Relaxed structures: CuAlO2

In CuAlO2, one Cu atom in 13 was replaced by Sb or Bi. All runs used one cell of 52 atoms, in which the atoms and the lattice relaxed.

Sb substituting for Cu in CuAlO2 (R-3m), 1 in 13, spin-polarized, relaxed in HSE06:
{"group": "R-3", "cell": {"a": 10.298, "c": 17.192}, "sites": [["Al", "3b", 0, 0, 0.5], ["Al", "18f", 0.026, 0.5903, 0.1659], ["Al", "18f", 0.0514, 0.1812, 0.8272], ["Cu", "18f", 0.0355, 0.5925, 0.6676], ["Cu", "18f", 0.0517, 0.1823, 0.3357], ["O", "6c", 0, 0, 0.1236], ["O", "18f", 0.0274, 0.5894, 0.7788], ["O", "18f", 0.0289, 0.5911, 0.5562], ["O", "18f", 0.0508, 0.1787, 0.4438], ["O", "18f", 0.0518, 0.1838, 0.2277], ["Sb", "3a", 0, 0, 0]]}

Sb substituting for Cu in CuAlO2 (R-3m), 1 in 13, spin-polarized, relaxed in PBEsol:
{"group": "R-3", "cell": {"a": 10.279, "c": 17.168}, "sites": [["Al", "3b", 0, 0, 0.5], ["Al", "18f", 0.0259, 0.5903, 0.1659], ["Al", "18f", 0.0514, 0.1812, 0.8267], ["Cu", "18f", 0.0365, 0.5929, 0.6677], ["Cu", "18f", 0.0517, 0.183, 0.3357], ["O", "6c", 0, 0, 0.124], ["O", "18f", 0.0276, 0.5896, 0.7785], ["O", "18f", 0.0294, 0.5913, 0.5567], ["O", "18f", 0.0507, 0.1787, 0.4434], ["O", "18f", 0.052, 0.1842, 0.2283], ["Sb", "3a", 0, 0, 0]]}

Sb substituting for Cu in CuAlO2 (R-3m), 1 in 13, spin-polarized, relaxed in r2SCAN:
{"group": "R-3", "cell": {"a": 10.264, "c": 17.209}, "sites": [["Al", "3b", 0, 0, 0.5], ["Al", "18f", 0.026, 0.4356, 0.1659], ["Al", "18f", 0.0514, 0.8702, 0.827], ["Cu", "18f", 0.0354, 0.4429, 0.6676], ["Cu", "18f", 0.0518, 0.869, 0.3357], ["O", "6c", 0, 0, 0.1237], ["O", "18f", 0.0274, 0.438, 0.7788], ["O", "18f", 0.029, 0.4378, 0.5563], ["O", "18f", 0.0508, 0.8721, 0.4436], ["O", "18f", 0.0519, 0.868, 0.2279], ["Sb", "3a", 0, 0, 0]]}

Bi substituting for Cu in CuAlO2 (R-3m), 1 in 13, spin-polarized, relaxed in HSE06:
{"group": "R-3", "cell": {"a": 10.311, "c": 17.243}, "sites": [["Al", "3b", 0, 0, 0.5], ["Al", "18f", 0.0262, 0.5906, 0.1658], ["Al", "18f", 0.0513, 0.1813, 0.826], ["Bi", "3a", 0, 0, 0], ["Cu", "18f", 0.0303, 0.5911, 0.6678], ["Cu", "18f", 0.0517, 0.1829, 0.3362], ["O", "6c", 0, 0, 0.1276], ["O", "18f", 0.0276, 0.5891, 0.7791], ["O", "18f", 0.0291, 0.5913, 0.5563], ["O", "18f", 0.0506, 0.1785, 0.4439], ["O", "18f", 0.0521, 0.1856, 0.2287]]}

Bi substituting for Cu in CuAlO2 (R-3m), 1 in 13, spin-polarized, relaxed in PBEsol:
{"group": "R-3", "cell": {"a": 10.291, "c": 17.217}, "sites": [["Al", "3b", 0, 0, 0.5], ["Al", "18f", 0.0261, 0.5905, 0.1659], ["Al", "18f", 0.0513, 0.1813, 0.8256], ["Bi", "3a", 0, 0, 0], ["Cu", "18f", 0.0305, 0.5914, 0.6678], ["Cu", "18f", 0.052, 0.1839, 0.3362], ["O", "6c", 0, 0, 0.1279], ["O", "18f", 0.0277, 0.5894, 0.7787], ["O", "18f", 0.0295, 0.5914, 0.5567], ["O", "18f", 0.0506, 0.1785, 0.4435], ["O", "18f", 0.0523, 0.1859, 0.2291]]}

Bi substituting for Cu in CuAlO2 (R-3m), 1 in 13, spin-polarized, relaxed in r2SCAN:
{"group": "R-3", "cell": {"a": 10.277, "c": 17.261}, "sites": [["Al", "3b", 0, 0, 0.5], ["Al", "18f", 0.0262, 0.5906, 0.1658], ["Al", "18f", 0.0513, 0.1812, 0.8259], ["Bi", "3a", 0, 0, 0], ["Cu", "18f", 0.0292, 0.5909, 0.6678], ["Cu", "18f", 0.0519, 0.1836, 0.3361], ["O", "6c", 0, 0, 0.1278], ["O", "18f", 0.0275, 0.5891, 0.779], ["O", "18f", 0.0291, 0.5913, 0.5563], ["O", "18f", 0.0506, 0.1785, 0.4438], ["O", "18f", 0.0522, 0.1857, 0.2288]]}
